Relaxed structures: GeSi7

One point defect at a time was put into GeSi7: Si vacancy (next to 4 Si); Ge vacancy; Ge interstitial. The perfect cell has 32 atoms. Its lattice was held, and the atoms relaxed.

A neutral Ge interstitial in GeSi7 (P-43m), 32-atom cell, relaxed in PBE (GPAW):
{"group": "I-42m", "cell": {"a": 11.016, "c": 11.016}, "sites": [["Ge", "2a", 0, 0, 0], ["Ge", "4d", 0, 0.5, 0.25], ["Ge", "4e", 0, 0, 0.2558], ["Si", "8f", 0, 0.2535, 0], ["Si", "8g", 0, 0.2503, 0.5], ["Si", "8i", 0.1277, 0.1277, 0.6213], ["Si", "8i", 0.1346, 0.1346, 0.13], ["Si", "8i", 0.244, 0.244, 0.7565], ["Si", "16j", 0.1253, 0.3734, 0.3771]]}
